Trigonal Hf2Cr3Pt from first principles

Hf2Cr3Pt was derived from Hf2V3Pt (R-3m) by replacing V by Cr.

Our DFT code relaxed the cell in r2SCAN, with our DFT code's soft PAW datasets, plane waves to 500 eV, Gaussian smearing of 0.1 eV. That geometry also served for RPA@r2SCAN (VASP). A copy was also relaxed with the hybrid HSE06 (our DFT code) and PBEsol (our DFT code).

Computing times, on virtual CPUs of a shared AMD EPYC server
Method | k-points | One run
r2SCAN (our DFT code) | 8×8×8 | 41 s on 1 CPU
PBEsol (our DFT code) | 8×8×8 | 27 s on 1 CPU
MS2 (VASP) | 8×8×8 | not given
mBEEF (VASP) | 8×8×8 | not given
HSE06 (our DFT code) | 7×7×7 | 48 s on 4 CPUs
RPA@r2SCAN (VASP) | n/a | not given
PBEsol+DMFT (w2dynamics) | 10×10×10 | not given
One run is the wall time to compute the 6-atom cell from scratch, at fixed geometry with those k-points, plus any analysis of its bands, orbitals and charges, which differs between methods. The RPA's time for a cell covers about twenty starts of its program, on the primitive cell and several k-meshes, which count as one run. DMFT's k-points and times are for primitive cells, which can have fewer atoms, and one run covers its bands and all the iterations of its loop.

The properties listed below are for a state with no moment on Cr. The RPA's numerical error is about 5 meV per atom in a crystal with a clear gap and 15 in one without, or at times three times that, so it doesn't resolve smaller differences. Its formation energies count from magnetic elements whose own energies can be 0.1 to 0.2 eV per atom off. HSE06 tends to make a metal's bands too wide and its moments too large, so a GGA is often nearer to measurement. The density of states is a broadened average over interpolated bands, and can be 20% or more from the value at the Fermi level itself.

Property | r2SCAN | HSE06 | PBEsol | RPA@r2SCAN
Formation energy (eV/atom) | −0.198 | 0.244 | −0.335 | −0.351
Volume per atom (Å³) | 15.18 | 15.07 | 14.91 | n/a
Bulk modulus (GPa) | n/a | 216 | 217 | n/a
Density of states at E_F (states/eV per atom) | 1.11 | 0.79 | 1.17 | n/a
Shear modulus (GPa) | n/a | n/a | 79 | n/a
Debye temperature from elasticity (K) | n/a | n/a | 333 | n/a
Highest phonon at Γ (cm⁻¹) | 315 | 313 | 319 | n/a

It has no band gap in r2SCAN, and the states at the Fermi level are mainly Cr d and Hf d. It has none in HSE06 either. Dynamical mean-field theory (PBEsol+DMFT in w2dynamics; U = 4.5 eV and J = 0.7 eV on Cr d) describes the paramagnet at 600 K. Such results depend on U and J. The paramagnet is a Fermi liquid. It has a mass enhancement of 1.4 and no large unscreened d moment.

At 0 K, r2SCAN finds no imaginary vibration at the zone centre.

The crystal is trigonal (R-3m). Its primitive cell in fractional coordinates:
a, b, c = 5.222, 5.222, 5.222 Å; α, β, γ = 55.89°, 55.89°, 55.89°
Cr 0 0 0.5
Cr 0.5 0 0
Cr 0 0.5 0
Hf 0.38 0.38 0.38
Hf 0.62 0.62 0.62
Pt 0 0 0